Relaxed structures: Sr2AgZn4Ga3

One point defect at a time was put into Sr2AgZn4Ga3: Ag-on-Zn antisite (site 3 of 3); Ag-on-Ga antisite (5-fold site); Zn interstitial. The perfect cell has 30 atoms. Its lattice was held, and the atoms relaxed.

Sr2AgZn4Ga3 (P-4m2), relaxed in r2SCAN:
{"group": "P-4m2", "cell": {"a": 4.439, "c": 10.43}, "sites": [["Ag", "1a", 0, 0, 0], ["Ga", "1b", 0.5, 0.5, 0], ["Ga", "2g", 0, 0.5, 0.3706], ["Sr", "2g", 0, 0.5, 0.7469], ["Zn", "1c", 0.5, 0.5, 0.5], ["Zn", "1d", 0, 0, 0.5], ["Zn", "2g", 0, 0.5, 0.1289]]}

Sr2AgZn4Ga3 (P-4m2), relaxed in PBEsol:
{"group": "P-4m2", "cell": {"a": 4.38, "c": 10.438}, "sites": [["Ag", "1a", 0, 0, 0], ["Ga", "1b", 0.5, 0.5, 0], ["Ga", "2g", 0, 0.5, 0.3704], ["Sr", "2g", 0, 0.5, 0.7473], ["Zn", "1c", 0.5, 0.5, 0.5], ["Zn", "1d", 0, 0, 0.5], ["Zn", "2g", 0, 0.5, 0.131]]}

A neutral Ag-on-Zn antisite (site 3 of 3) in Sr2AgZn4Ga3 (P-4m2), 30-atom cell, relaxed in r2SCAN:
30
Lattice="-4.4393 -4.4393 0 -4.4393 8.8787 0 0 0 -10.4302" pbc="T T T"
Ag -4.479 -4.24 -10.364
Ga -2.342 -2.181 -10.411
Ga -6.536 2.181 -10.411
Ag -4.4 4.24 -10.364
Zn -6.629 0 -9.062
Zn -2.25 0 -9.062
Zn -6.659 4.439 -9.149
Sr -4.439 6.659 -7.874
Sr -4.453 -2.211 -7.734
Sr -4.425 2.211 -7.734
Ga -6.659 4.439 -6.622
Ga -2.205 -0.014 -6.546
Ga -2.234 4.454 -6.546
Zn -4.439 0 -5.222
Zn -2.22 2.22 -5.223
Zn -6.711 2.257 -5.223
Zn -8.843 4.385 -5.228
Zn -4.475 4.494 -5.228
Zn -6.607 6.621 -5.223
Ga -4.423 -2.235 -3.922
Ga -4.456 2.235 -3.922
Ga -4.439 6.659 -3.81
Sr -2.197 -0.01 -2.67
Sr -2.242 4.449 -2.67
Sr -6.659 4.439 -2.585
Zn -4.48 -2.149 -1.434
Zn -4.399 2.149 -1.434
Ag -4.439 6.659 -1.205
Ag -4.439 0 -0.003
Ga -2.22 2.22 -0.002

A neutral Ag-on-Zn antisite (site 3 of 3) in Sr2AgZn4Ga3 (P-4m2), 30-atom cell, relaxed in PBEsol:
30
Lattice="-4.3798 -4.3798 0 -4.3803 8.7601 0 0 0 -10.4375" pbc="T T T"
Ag -4.444 -4.155 -10.376
Ga -2.331 -2.125 -10.421
Ga -6.429 2.125 -10.421
Ag -4.316 4.155 -10.376
Zn -6.57 4.38 -9.171
Zn -6.527 -0.01 -9.026
Zn -2.233 0.011 -9.026
Sr -4.38 6.57 -7.91
Sr -4.39 -2.179 -7.728
Sr -4.37 2.18 -7.728
Ga -6.57 4.38 -6.656
Ga -2.164 -0.022 -6.535
Ga -2.216 4.402 -6.535
Zn -4.38 0 -5.227
Zn -6.648 2.246 -5.225
Zn -2.19 2.19 -5.227
Zn -8.705 4.301 -5.231
Zn -4.435 4.459 -5.231
Zn -6.492 6.515 -5.225
Ga -4.351 -2.218 -3.945
Ga -4.409 2.219 -3.945
Ga -4.38 6.57 -3.767
Sr -2.166 -0.008 -2.681
Sr -2.214 4.388 -2.681
Sr -6.57 4.38 -2.555
Zn -4.425 -2.103 -1.479
Zn -4.335 2.103 -1.479
Ag -4.38 6.57 -1.184
Ag -4.38 0 -0.005
Ga -2.19 2.19 -0.004

A neutral Ag-on-Ga antisite (5-fold site) in Sr2AgZn4Ga3 (P-4m2), 30-atom cell, relaxed in r2SCAN:
30
Lattice="-4.4393 -4.4393 0 -4.4393 8.8787 0 0 0 -10.4302" pbc="T T T"
Ag -4.439 0 -10.426
Ga -2.22 2.22 -10.415
Ga -6.733 2.264 -10.42
Ag -8.829 4.352 -10.42
Ag -4.489 4.527 -10.42
Ga -6.585 6.615 -10.42
Zn -2.19 -0.027 -9.107
Zn -2.25 4.467 -9.107
Zn -6.659 4.439 -8.998
Sr -4.46 -2.199 -7.856
Sr -4.419 2.199 -7.856
Sr -4.439 6.659 -7.663
Ga -6.647 -0.014 -6.575
Ga -2.231 0.014 -6.575
Ga -6.659 4.439 -6.477
Zn -4.488 -4.267 -5.258
Zn -2.393 -2.174 -5.251
Zn -6.485 2.174 -5.251
Zn -4.391 4.267 -5.258
Zn -4.439 0 -5.21
Zn -2.22 2.22 -5.205
Ag -4.439 6.659 -4.087
Ga -4.485 -2.177 -3.78
Ga -4.393 2.177 -3.78
Sr -6.659 4.439 -2.706
Sr -6.66 0.009 -2.606
Sr -2.219 -0.009 -2.606
Zn -4.439 6.659 -1.472
Zn -4.416 -2.264 -1.269
Zn -4.462 2.264 -1.269

A neutral Ag-on-Ga antisite (5-fold site) in Sr2AgZn4Ga3 (P-4m2), 30-atom cell, relaxed in PBEsol:
30
Lattice="-4.3798 -4.3798 0 -4.3803 8.7601 0 0 0 -10.4375" pbc="T T T"
Ag -4.38 0 -10.432
Ga -6.65 2.247 -10.427
Ga -2.19 2.19 -10.423
Ag -8.7 4.287 -10.43
Ag -4.441 4.473 -10.43
Ga -6.49 6.514 -10.427
Zn -2.153 -0.033 -9.104
Zn -2.228 4.413 -9.104
Zn -6.57 4.38 -8.967
Sr -4.398 -2.173 -7.865
Sr -4.362 2.173 -7.865
Sr -4.38 6.57 -7.665
Ga -6.551 -0.02 -6.595
Ga -2.209 0.021 -6.595
Ga -6.57 4.38 -6.468
Zn -4.438 -4.207 -5.256
Zn -4.322 4.208 -5.256
Zn -2.362 -2.133 -5.249
Zn -4.38 0 -5.216
Zn -6.398 2.134 -5.249
Zn -2.19 2.19 -5.213
Ag -4.38 6.57 -4.099
Ga -4.433 -2.137 -3.775
Ga -4.327 2.138 -3.775
Sr -6.57 4.38 -2.72
Sr -2.185 -0.011 -2.597
Sr -2.195 4.391 -2.597
Zn -4.38 6.57 -1.509
Zn -4.35 -2.238 -1.284
Zn -4.41 2.238 -1.284

A neutral Zn interstitial in Sr2AgZn4Ga3 (P-4m2), 30-atom cell, relaxed in r2SCAN:
31
Lattice="-4.4393 -4.4393 0 -4.4393 8.8787 0 0 0 -10.4302" pbc="T T T"
Ag -4.243 0.026 -10.42
Ga -2.119 2.161 -10.388
Ga -2.181 -2.164 -10.334
Ga -5.689 2.153 -10.326
Zn -3.544 6.739 -10.305
Zn -6.603 0.034 -9.141
Zn -6.75 4.355 -9.136
Zn -2.204 -0.004 -8.852
Sr -4.414 -2.211 -7.829
Sr -4.304 2.24 -7.584
Sr -4.539 6.63 -7.513
Ga -6.642 0.04 -6.625
Ga -6.672 4.381 -6.624
Ga -2.216 0.002 -6.38
Zn -6.602 2.207 -5.252
Zn -4.365 -4.299 -5.203
Zn -4.512 -0.09 -5.199
Zn -2.065 2.341 -5.199
Zn -4.443 4.408 -5.232
Zn -6.786 6.529 -5.188
Ga -4.452 6.673 -4.088
Ga -4.362 2.206 -4.003
Ga -4.427 -2.197 -3.755
Sr -2.202 0.026 -2.786
Sr -6.588 0.119 -2.589
Sr -6.753 4.26 -2.597
Zn -4.911 6.569 -1.754
Zn -4.028 2.245 -1.615
Zn -4.338 -2.164 -1.323
Ag -0.204 0.094 -0.025
Ag -4.459 4.401 -0.049

A neutral Zn interstitial in Sr2AgZn4Ga3 (P-4m2), 30-atom cell, relaxed in PBEsol:
31
Lattice="-4.3798 -4.3798 0 -4.3803 8.7601 0 0 0 -10.4375" pbc="T T T"
Ag -4.161 0.01 -10.431
Ga -2.114 2.134 -10.384
Ga -2.169 -2.114 -10.341
Ga -5.575 2.113 -10.344
Zn -3.489 6.65 -10.245
Zn -6.652 4.314 -9.155
Zn -6.513 0.041 -9.136
Zn -2.176 0.006 -8.816
Sr -4.361 -2.18 -7.834
Sr -4.258 2.21 -7.592
Sr -4.493 6.547 -7.509
Ga -6.582 4.321 -6.654
Ga -6.563 0.051 -6.641
Ga -2.188 0.003 -6.361
Zn -6.528 2.189 -5.254
Zn -4.29 -4.249 -5.205
Zn -4.465 -0.102 -5.207
Zn -2.041 2.32 -5.208
Zn -4.391 4.352 -5.244
Zn -6.697 6.43 -5.194
Ga -4.4 6.583 -4.078
Ga -4.307 2.165 -4.029
Ga -4.369 -2.177 -3.754
Sr -2.17 0.012 -2.797
Sr -6.491 0.127 -2.596
Sr -6.659 4.206 -2.585
Zn -3.963 2.209 -1.661
Zn -4.811 6.488 -1.733
Zn -4.302 -2.14 -1.344
Ag -4.377 4.335 -0.076
Ag -0.224 0.091 -0.031
